Computed properties of RbCsSc2Te4 (P-6m2)

RbCsSc2Te4 was built from RbKSc2S4 (P-6m2) by replacing K by Cs, then replacing S by Te.

How was it computed?
Our DFT code relaxed the cell in r2SCAN, with our DFT code's soft PAW datasets, plane waves to 500 eV, Gaussian smearing of 0.02 eV. That geometry also served for G0W0@PBEsol (VASP). A copy was also relaxed with PBEsol (our DFT code).

Computing times, on virtual CPUs of a shared AMD EPYC server
Method | k-points | One run
r2SCAN (our DFT code) | 7×7×2 | 65 s on 1 CPU
PBEsol (our DFT code) | 7×7×2 | 30 s on 1 CPU
rSCAN (GPAW) | 7×7×2 | not given
mTASK (VASP) | 7×7×2 | not given
HSE06 (VASP) | 4×4×1 | not given
G0W0@PBEsol (VASP) | 6×6×1 | not given
evGW@r2SCAN (VASP) | 4×4×1 | not given
One run is the wall time to compute the 8-atom cell from scratch, at fixed geometry with those k-points, plus any analysis of its bands, orbitals and charges, which differs between methods.

The G0W0@PBEsol gap is rough, as its basis and k-mesh aren't fully converged. Spin-orbit coupling is left out of the properties listed below, though the crystal holds Te.

Where are the atoms?
The crystal is hexagonal (P-6m2). Its primitive cell in POSCAR format:
RbCsSc2Te4
1.0
4.3389 0 0
-2.1695 3.7576 0
0 0 17.287
Te Cs Sc Rb
4 1 2 1
Direct
0 0 0.3368
0 0 0.6632
0.3333 0.6667 0.1516
0.3333 0.6667 0.8484
0.3333 0.6667 0.5
0.6667 0.3333 0.2442
0.6667 0.3333 0.7558
0 0 0

What does the calculation predict?
Property | r2SCAN | G0W0@PBEsol | PBEsol
Band gap (eV) | 1.20 | 2.02 | 0.73
Formation energy (eV/atom) | −1.483 | n/a | −1.247
Volume per atom (Å³) | 35.23 | n/a | 33.57
Mean static permittivity | 13.9 | n/a | n/a
Bulk modulus (GPa) | n/a | n/a | 32

In r2SCAN the gap is indirect; the valence edge is mainly Te p; the conduction edge is mainly Sc d. evGW@r2SCAN tends to overestimate gaps. The self-consistent evGW@r2SCAN in the program VASP gives a band gap of 2.68 eV. The hybrid MN12-SX in the program VASP has no result, as it failed a test of convergence.

What is known of its stability?
At 0 K, r2SCAN finds no imaginary vibration at the zone centre.